Relaxed structures: Ca3GeO

In Ca3GeO, a fraction x of the Ca atoms was replaced by Sr. Every composition used one cell of 10 atoms with 6 of these sites, and the atoms and the lattice relaxed.

Ca3GeO (Pm-3m), relaxed in SG4 (VASP):
{"group": "Pm-3m", "cell": {"a": 4.685}, "sites": [["Ca", "3c", 0, 0.5, 0.5], ["Ge", "1a", 0, 0, 0], ["O", "1b", 0.5, 0.5, 0.5]]}

Ca3GeO (Pm-3m), relaxed in r2SCANh (our DFT code):
{"group": "Pm-3m", "cell": {"a": 4.702}, "sites": [["Ca", "3c", 0, 0.5, 0.5], ["Ge", "1a", 0, 0, 0], ["O", "1b", 0.5, 0.5, 0.5]]}

SrCa5Ge2O2 (I4/mmm), unstable to distortion according to a learned potential, relaxed in PBEsol (our DFT code):
{"group": "I4/mmm", "cell": {"a": 6.642, "c": 9.586}, "sites": [["Ca", "2b", 0, 0, 0.5], ["Ca", "8f", 0.25, 0.25, 0.25], ["Ge", "4c", 0, 0.5, 0], ["O", "4e", 0, 0, 0.2576], ["Sr", "2a", 0, 0, 0]]}

SrCa5Ge2O2 (I4/mmm), unstable to distortion according to a learned potential, relaxed in r2SCAN+rVV10 (our DFT code):
{"group": "I4/mmm", "cell": {"a": 6.673, "c": 9.613}, "sites": [["Ca", "2b", 0, 0, 0.5], ["Ca", "8f", 0.25, 0.25, 0.25], ["Ge", "4c", 0, 0.5, 0], ["O", "4e", 0, 0, 0.2576], ["Sr", "2a", 0, 0, 0]]}

SrCa5Ge2O2 (I4/mmm), unstable to distortion according to a learned potential, relaxed in r2SCANh (our DFT code):
{"group": "I4/mmm", "cell": {"a": 6.694, "c": 9.638}, "sites": [["Ca", "2b", 0, 0, 0.5], ["Ca", "8f", 0.25, 0.25, 0.25], ["Ge", "4c", 0, 0.5, 0], ["O", "4e", 0, 0, 0.2575], ["Sr", "2a", 0, 0, 0]]}

SrCa5Ge2O2 (I4/mmm), unstable to distortion according to a learned potential, relaxed in HSE06 (our DFT code):
{"group": "I4/mmm", "cell": {"a": 6.714, "c": 9.662}, "sites": [["Ca", "2b", 0, 0, 0.5], ["Ca", "8f", 0.25, 0.25, 0.25], ["Ge", "4c", 0, 0.5, 0], ["O", "4e", 0, 0, 0.2574], ["Sr", "2a", 0, 0, 0]]}

Sr2CaGeO (P4/mmm), relaxed in r2SCAN (our DFT code):
{"group": "P4/mmm", "cell": {"a": 5.015, "c": 4.79}, "sites": [["Ca", "1c", 0.5, 0.5, 0], ["Ge", "1a", 0, 0, 0], ["O", "1d", 0.5, 0.5, 0.5], ["Sr", "2e", 0, 0.5, 0.5]]}

Sr2CaGeO (P4/mmm), relaxed in PBEsol (our DFT code):
{"group": "P4/mmm", "cell": {"a": 4.977, "c": 4.742}, "sites": [["Ca", "1c", 0.5, 0.5, 0], ["Ge", "1a", 0, 0, 0], ["O", "1d", 0.5, 0.5, 0.5], ["Sr", "2e", 0, 0.5, 0.5]]}

Sr2CaGeO (P4/mmm), relaxed in SG4 (VASP):
{"group": "P4/mmm", "cell": {"a": 4.993, "c": 4.756}, "sites": [["Ca", "1c", 0.5, 0.5, 0], ["Ge", "1a", 0, 0, 0], ["O", "1d", 0.5, 0.5, 0.5], ["Sr", "2e", 0, 0.5, 0.5]]}

Sr2CaGeO (P4/mmm), relaxed in r2SCAN+rVV10 (our DFT code):
{"group": "P4/mmm", "cell": {"a": 4.994, "c": 4.771}, "sites": [["Ca", "1c", 0.5, 0.5, 0], ["Ge", "1a", 0, 0, 0], ["O", "1d", 0.5, 0.5, 0.5], ["Sr", "2e", 0, 0.5, 0.5]]}

Sr2CaGeO (P4/mmm), relaxed in r2SCANh (our DFT code):
{"group": "P4/mmm", "cell": {"a": 5.008, "c": 4.79}, "sites": [["Ca", "1c", 0.5, 0.5, 0], ["Ge", "1a", 0, 0, 0], ["O", "1d", 0.5, 0.5, 0.5], ["Sr", "2e", 0, 0.5, 0.5]]}

Sr2CaGeO (P4/mmm), relaxed in HSE06 (our DFT code):
{"group": "P4/mmm", "cell": {"a": 5.017, "c": 4.801}, "sites": [["Ca", "1c", 0.5, 0.5, 0], ["Ge", "1a", 0, 0, 0], ["O", "1d", 0.5, 0.5, 0.5], ["Sr", "2e", 0, 0.5, 0.5]]}

Sr5CaGe2O2 (I4/mmm), unstable to distortion according to a learned potential, relaxed in PBEsol (our DFT code):
{"group": "I4/mmm", "cell": {"a": 7.054, "c": 9.732}, "sites": [["Ca", "2a", 0, 0, 0], ["Ge", "4c", 0, 0.5, 0], ["O", "4e", 0, 0, 0.2415], ["Sr", "2b", 0, 0, 0.5], ["Sr", "8f", 0.25, 0.25, 0.25]]}

Sr5CaGe2O2 (I4/mmm), unstable to distortion according to a learned potential, relaxed in r2SCAN+rVV10 (our DFT code):
{"group": "I4/mmm", "cell": {"a": 7.082, "c": 9.782}, "sites": [["Ca", "2a", 0, 0, 0], ["Ge", "4c", 0, 0.5, 0], ["O", "4e", 0, 0, 0.2415], ["Sr", "2b", 0, 0, 0.5], ["Sr", "8f", 0.25, 0.25, 0.25]]}

Sr5CaGe2O2 (I4/mmm), unstable to distortion according to a learned potential, relaxed in r2SCANh (our DFT code):
{"group": "I4/mmm", "cell": {"a": 7.1, "c": 9.843}, "sites": [["Ca", "2a", 0, 0, 0], ["Ge", "4c", 0, 0.5, 0], ["O", "4e", 0, 0, 0.2415], ["Sr", "2b", 0, 0, 0.5], ["Sr", "8f", 0.25, 0.25, 0.25]]}

Sr5CaGe2O2 (I4/mmm), unstable to distortion according to a learned potential, relaxed in HSE06 (our DFT code):
{"group": "I4/mmm", "cell": {"a": 7.112, "c": 9.864}, "sites": [["Ca", "2a", 0, 0, 0], ["Ge", "4c", 0, 0.5, 0], ["O", "4e", 0, 0, 0.2417], ["Sr", "2b", 0, 0, 0.5], ["Sr", "8f", 0.25, 0.25, 0.25]]}

Sr3GeO (Pm-3m), relaxed in SG4 (VASP):
{"group": "Pm-3m", "cell": {"a": 5.016}, "sites": [["Ge", "1a", 0, 0, 0], ["O", "1b", 0.5, 0.5, 0.5], ["Sr", "3c", 0, 0.5, 0.5]]}

Sr3GeO (Pm-3m), relaxed in r2SCAN+rVV10 (our DFT code):
{"group": "Pm-3m", "cell": {"a": 5.022}, "sites": [["Ge", "1a", 0, 0, 0], ["O", "1b", 0.5, 0.5, 0.5], ["Sr", "3c", 0, 0.5, 0.5]]}

Sr3GeO (Pm-3m), relaxed in r2SCANh (our DFT code):
{"group": "Pm-3m", "cell": {"a": 5.038}, "sites": [["Ge", "1a", 0, 0, 0], ["O", "1b", 0.5, 0.5, 0.5], ["Sr", "3c", 0, 0.5, 0.5]]}
